Re4CoNiSn6 (Immm)

Re4CoNiSn6 was built from Mn2CoSn3 (Cmmm) by replacing Mn by Re, then replacing 50% of the Co by Ni in an ordered pattern.

We optimised the atoms and lattice with plane-wave r2SCAN in our DFT code, keeping the symmetry. For comparison we relaxed it with the hybrid HSE06 (our DFT code) and PBEsol (our DFT code).

Computing times, on virtual CPUs of a shared AMD EPYC server
Method | k-points | One run
r2SCAN (our DFT code) | 7×7×7 | 2.6 min on 1 CPU
PBEsol (our DFT code) | 7×7×7 | 86 s on 1 CPU
revTPSS (VASP) | 7×7×7 | not given
HSE03 (our DFT code) | 7×7×7 | 58 s on 16 CPUs
HSE06 (our DFT code) | 7×7×7 | 79 s on 16 CPUs
One run is the wall time to compute the 12-atom cell from scratch, at fixed geometry with those k-points, plus any analysis of its bands, orbitals and charges, which differs between methods.

The properties listed below are for a state with no moment on Co or Ni. HSE06 tends to make a metal's bands too wide and its moments too large, so a GGA is often nearer to measurement. The density of states is a broadened average over interpolated bands, and can be 20% or more from the value at the Fermi level itself.

The crystal is orthorhombic (Immm). Its primitive cell in extended XYZ format, in Å:
12
Lattice="-5.2998 0 0 -2.6499 -4.853 4.4972 2.6499 4.853 4.4972" pbc="T T T"
Re -1.351 -2.449 4.497
Re -3.948 2.449 4.497
Re -1.351 2.449 4.497
Re -3.948 -2.449 4.497
Ni 0 0 0
Co 0 0 4.497
Sn -2.65 0 0
Sn -2.65 0 4.497
Sn 0 1.504 6.714
Sn 0 1.504 2.28
Sn -5.3 -1.504 6.714
Sn -5.3 -1.504 2.28

Property | Method and value
Formation energy (eV/atom) | r2SCAN gives 0.249, HSE06 gives 0.209, PBEsol gives 0.194
Volume per atom (Å³) | r2SCAN gives 19.28, HSE06 gives 19.11, PBEsol gives 19.02
Bulk modulus (GPa) | PBEsol gives 161
Density of states within 0.4 eV of E_F (states/eV per atom) | r2SCAN gives 0.57, HSE06 gives 0.30, PBEsol gives 0.68
Shear modulus (GPa) | PBEsol gives 73
Debye temperature from elasticity (K) | PBEsol gives 315

It has no band gap in r2SCAN. It has none in HSE03 or HSE06 either. The machine-learned potential SevenNet-0 disagrees on the shear modulus, giving 20 GPa.

At 0 K, r2SCAN finds it unstable, with imaginary vibration at the zone centre (down to 40i cm⁻¹). In r2SCAN it is unstable against its elements.